Relaxed structures: Cu2Al3

Films of Cu2Al3 with (0001) faces were cut to different thicknesses. Each has the bulk's composition, and bare surfaces. The in-plane lattice was held at the bulk's, and all atoms relaxed.

The (0001) surface of Cu2Al3 (P-3m1), 5.1 Å film, relaxed in PBE (VASP):
5
Lattice="4.1434 0 0 -2.0717 3.5883 0 0 0 16.5483" pbc="T T F"
Al 0 2.392 6.608
Cu 2.072 1.196 7.283
Al 0 0 8.274
Cu 0 2.392 9.266
Al 2.072 1.196 9.941

The (0001) surface of Cu2Al3 (P-3m1), 10.1 Å film, relaxed in PBE (VASP):
10
Lattice="4.1434 0 0 -2.0717 3.5883 0 0 0 21.6011" pbc="T T F"
Al 0 2.392 6.52
Cu 2.072 1.196 7.367
Al 0 0 8.145
Cu 0 2.392 9.111
Al 2.072 1.196 10.006
Al 0 2.392 11.595
Cu 2.072 1.196 12.49
Al 0 0 13.456
Cu 0 2.392 14.234
Al 2.072 1.196 15.081

The (0001) surface of Cu2Al3 (P-3m1), 15.2 Å film, relaxed in PBE (VASP):
15
Lattice="4.1434 0 0 -2.0717 3.5883 0 0 0 26.654" pbc="T T F"
Al 0 2.392 6.472
Cu 2.072 1.196 7.387
Al 0 0 8.091
Cu 0 2.392 9.098
Al 2.072 1.196 10.006
Al 0 2.392 11.543
Cu 2.072 1.196 12.53
Al 0 0 13.327
Cu 0 2.392 14.124
Al 2.072 1.196 15.111
Al 0 2.392 16.648
Cu 2.072 1.196 17.556
Al 0 0 18.563
Cu 0 2.392 19.267
Al 2.072 1.196 20.182

The (0001) surface of Cu2Al3 (P-3m1), 20.2 Å film, relaxed in PBE (VASP):
20
Lattice="4.1434 0 0 -2.0717 3.5883 0 0 0 31.7068" pbc="T T F"
Al 0 2.392 6.451
Cu 2.072 1.196 7.358
Al 0 0 8.094
Cu 0 2.392 9.091
Al 2.072 1.196 9.985
Al 0 2.392 11.531
Cu 2.072 1.196 12.531
Al 0 0 13.294
Cu 0 2.392 14.128
Al 2.072 1.196 15.099
Al 0 2.392 16.608
Cu 2.072 1.196 17.579
Al 0 0 18.413
Cu 0 2.392 19.175
Al 2.072 1.196 20.176
Al 0 2.392 21.721
Cu 2.072 1.196 22.615
Al 0 0 23.613
Cu 0 2.392 24.349
Al 2.072 1.196 25.256
